Relaxed structures: TaNbO5

In TaNbO5, every Nb atom was replaced by V or Sb. Each began in the structure of TaNbO5, and the atoms and the lattice relaxed within its symmetry.

TaVO5 (Pmc21), held on the lattice of TaNbO5, relaxed in PBE (Quantum ESPRESSO):
{"group": "Pmc2_1", "cell": {"a": 3.592, "b": 5.727, "c": 12.079}, "sites": [["O", "2a", 0, 0.0318, 0.3698], ["O", "2a", 0, 0.412, 0.6406], ["O", "2b", 0.5, 0.0918, 0.7168], ["O", "2b", 0.5, 0.2794, 0.5004], ["O", "2b", 0.5, 0.4151, 0.2676], ["Ta", "2b", 0.5, 0.1556, 0.3548], ["V", "2b", 0.5, 0.3446, 0.65]]}
